Pb2HgZnS4 (Cm)

This crystal was derived from Cd2HgZnTe4 (Cm; itself made from CdTe by substitution) by replacing Te by S, then replacing Cd by Pb.

PBEsol: plane-wave DFT, gave the structure
PBE0: hybrid DFT, at the PBEsol geometry
MACE-MPA-0: machine-learned potential, relaxed for itself

Computing times, on virtual CPUs of a shared Intel Xeon (Granite Rapids) server
Method | k-points | One run
PBEsol | 7×4×7 | 3 min on 4 CPUs
r2SCAN+rVV10 | 7×4×7 | 6.7 min on 2 CPUs
PBE0 | 4×2×4 | 14 min on 8 CPUs
MACE-MPA-0 | n/a | under 1 s on 1 CPU
One run is the wall time to compute the 16-atom cell from scratch, at fixed geometry with those k-points, plus any analysis of its bands, orbitals and charges, which differs between methods.

An atom moved by 0.8 Å as the cell relaxed, so its bonds may not be those that it was built with. The cell's proportions changed by 28% as it relaxed. Spin-orbit coupling is left out of the properties listed below, though the crystal holds Hg and Pb. The formation energy's elemental references include the S8 molecule.

Property | PBEsol | PBE0 | MACE-MPA-0
Band gap (eV) | 0.59 | 1.97 | n/a
Formation energy (eV/atom) | −0.430 | n/a | −0.417
Volume per atom (Å³) | 25.13 | n/a | 27.08
Harmonic-mean electron mass (m_e) | 0.216 | n/a | n/a

In PBEsol the gap is indirect; the valence edge is mainly S p.

At 0 K, MACE-MPA-0 finds almost no stiffness against one strain.

The crystal is monoclinic (Cm). Its primitive cell in fractional coordinates:
a, b, c = 4.054, 6.918, 14.736 Å; α, β, γ = 79.31°, 97.91°, 90°
Zn 0.1186 0.2806 0.2372
Zn 0.2251 0.5421 0.4503
Pb 0.5125 0.4489 0.025
Pb 0.7398 0.9992 0.4795
Pb 0.3747 0.2539 0.7494
Pb 0.863 0.707 0.7261
S 0.0755 0.6086 0.151
S 0.5946 0.1475 0.1892
S 0.2 0.2402 0.3999
S 0.8315 0.0997 0.6631
S 0.4397 0.8059 0.8794
S 0.6944 0.6778 0.3888
S 0.3034 0.6122 0.6068
S 0.9581 0.3272 0.9161
Hg 0.9636 0.9723 0.9273
Hg 0.6054 0.7769 0.2108